Relaxed structures: Ba2BiInS5

In Ba2BiInS5, every Ba atom was replaced by Ca or Pb. Each began in the structure of Ba2BiInS5, and the atoms and the lattice relaxed within its symmetry.

Ca2BiInS5 (Cmc21), relaxed in r2SCAN+rVV10 (our DFT code):
{"group": "Cmc2_1", "cell": {"a": 3.955, "b": 17.269, "c": 12.229}, "sites": [["Bi", "4a", 0, 0.2166, 0.3364], ["Ca", "4a", 0, 0.1084, 0.9929], ["Ca", "4a", 0, 0.1295, 0.6238], ["In", "4a", 0, 0.4525, 0.7587], ["S", "4a", 0, 0.0447, 0.3778], ["S", "4a", 0, 0.2795, 0.9935], ["S", "4a", 0, 0.3173, 0.6722], ["S", "4a", 0, 0.3677, 0.3138], ["S", "4a", 0, 0.4906, 0.0801]]}

Pb2BiInS5 (Cmc21), relaxed in PBEsol (our DFT code):
{"group": "Cmc2_1", "cell": {"a": 4.003, "b": 17.507, "c": 12.346}, "sites": [["Bi", "4a", 0, 0.2141, 0.3347], ["In", "4a", 0, 0.4527, 0.7559], ["Pb", "4a", 0, 0.1145, 0.9912], ["Pb", "4a", 0, 0.1288, 0.6249], ["S", "4a", 0, 0.0454, 0.374], ["S", "4a", 0, 0.2825, 0.989], ["S", "4a", 0, 0.3181, 0.6759], ["S", "4a", 0, 0.3665, 0.3222], ["S", "4a", 0, 0.485, 0.0815]]}

Pb2BiInS5 (Cmc21), relaxed in GAM (VASP) (doubtful: it relaxed to a cell whose proportions differ from the given one's by over 8%):
{"group": "Cmc2_1", "cell": {"a": 4.153, "b": 20.292, "c": 12.47}, "sites": [["Bi", "4a", 0, 0.2221, 0.3308], ["In", "4a", 0, 0.4377, 0.764], ["Pb", "4a", 0, 0.1034, 0.6114], ["Pb", "4a", 0, 0.1393, 0.9917], ["S", "4a", 0, 0.0548, 0.3767], ["S", "4a", 0, 0.2784, 0.9776], ["S", "4a", 0, 0.3283, 0.6702], ["S", "4a", 0, 0.349, 0.3186], ["S", "4a", 0, 0.4884, 0.1081]]}

Pb2BiInS5 (Cmc21), relaxed in r2SCAN+rVV10 (our DFT code):
{"group": "Cmc2_1", "cell": {"a": 4.024, "b": 17.671, "c": 12.511}, "sites": [["Bi", "4a", 0, 0.2133, 0.3355], ["In", "4a", 0, 0.4519, 0.7542], ["Pb", "4a", 0, 0.117, 0.9896], ["Pb", "4a", 0, 0.1275, 0.6247], ["S", "4a", 0, 0.0434, 0.3695], ["S", "4a", 0, 0.2836, 0.9882], ["S", "4a", 0, 0.3183, 0.6786], ["S", "4a", 0, 0.3639, 0.3251], ["S", "4a", 0, 0.4841, 0.0838]]}

Pb2BiInS5 (Cmc21), held on the lattice of Ba2BiInS5, relaxed in PBEsol (our DFT code):
{"group": "Cmc2_1", "cell": {"a": 4.145, "b": 18.163, "c": 12.661}, "sites": [["Bi", "4a", 0, 0.2077, 0.3341], ["In", "4a", 0, 0.451, 0.7533], ["Pb", "4a", 0, 0.124, 0.6263], ["Pb", "4a", 0, 0.1324, 0.9852], ["S", "4a", 0, 0.0438, 0.3657], ["S", "4a", 0, 0.2883, 0.9846], ["S", "4a", 0, 0.3203, 0.6806], ["S", "4a", 0, 0.356, 0.3294], ["S", "4a", 0, 0.4788, 0.0899]]}

Pb2BiInS5 (Cmc21), held on the lattice of Ba2BiInS5, relaxed in r2SCAN+rVV10 (our DFT code):
{"group": "Cmc2_1", "cell": {"a": 4.173, "b": 18.317, "c": 12.796}, "sites": [["Bi", "4a", 0, 0.2079, 0.335], ["In", "4a", 0, 0.4502, 0.7523], ["Pb", "4a", 0, 0.1221, 0.6261], ["Pb", "4a", 0, 0.1336, 0.9848], ["S", "4a", 0, 0.0423, 0.3618], ["S", "4a", 0, 0.2883, 0.9842], ["S", "4a", 0, 0.3201, 0.683], ["S", "4a", 0, 0.3546, 0.3311], ["S", "4a", 0, 0.4792, 0.0911]]}
